Relaxed structures: BaSnO3

In BaSnO3, one Ba atom in 7 was replaced by Rb or Pb. All runs used one cell of 35 atoms, in which the atoms and the lattice relaxed.

Rb substituting for Ba in BaSnO3 (Pm-3m), 1 in 7, relaxed in PBEsol (VASP):
{"group": "R-3", "cell": {"a": 15.482, "c": 7.165}, "sites": [["Ba", "18f", 0.0471, 0.2374, 0.1675], ["O", "9d", 0, 0.5, 0.5], ["O", "18f", 0.0242, 0.1216, 0.8404], ["O", "18f", 0.0243, 0.6203, 0.8303], ["O", "18f", 0.0738, 0.8535, 0.4991], ["Rb", "3b", 0, 0, 0.5], ["Sn", "3a", 0, 0, 0], ["Sn", "18f", 0.0473, 0.2371, 0.6663]]}

Pb substituting for Ba in BaSnO3 (Pm-3m), 1 in 7, relaxed in PBEsol (VASP):
35
Lattice="-0.0001 -5.8456 -4.1335 -2.919 2.9164 -8.2579 8.7569 -2.9215 -0.0017" pbc="T T T"
Sn 5.825 -5.845 -12.38
O 1.39 -4.34 -12.3
Pb -0.017 -3.19 -10.508
O 5.837 -5.839 -10.317
O 2.933 -2.913 -10.318
Ba 5.832 -2.944 -10.321
Sn 5.835 -5.846 -8.257
O 1.44 -4.375 -8.254
O 4.356 -4.396 -8.259
Sn 2.898 -2.922 -8.26
O 4.401 -1.489 -8.25
Sn -0.013 -0.051 -8.285
O -1.52 -1.416 -8.168
O 1.505 -1.404 -8.184
O -1.409 1.512 -8.176
O 5.793 -5.875 -6.182
Ba 2.913 -5.831 -6.197
Ba -0.011 -2.931 -6.206
O 2.912 -2.937 -6.189
Ba 5.809 -2.918 -6.183
Ba 2.913 -0.003 -6.171
O -0.02 0.109 -6.192
O 1.44 -1.456 -4.165
O 7.264 -7.318 -4.129
Sn 5.823 -5.839 -4.121
O 1.428 -4.365 -4.132
O 4.362 -4.382 -4.11
O 7.289 -4.382 -4.148
Sn 2.902 -2.93 -4.115
O 4.368 -1.465 -4.137
O 7.278 -1.468 -4.094
Sn -0.012 0.005 -4.119
Ba 5.815 -2.936 -2.065
O 2.894 -2.814 -2.057
O 0.001 -0.02 -2.052
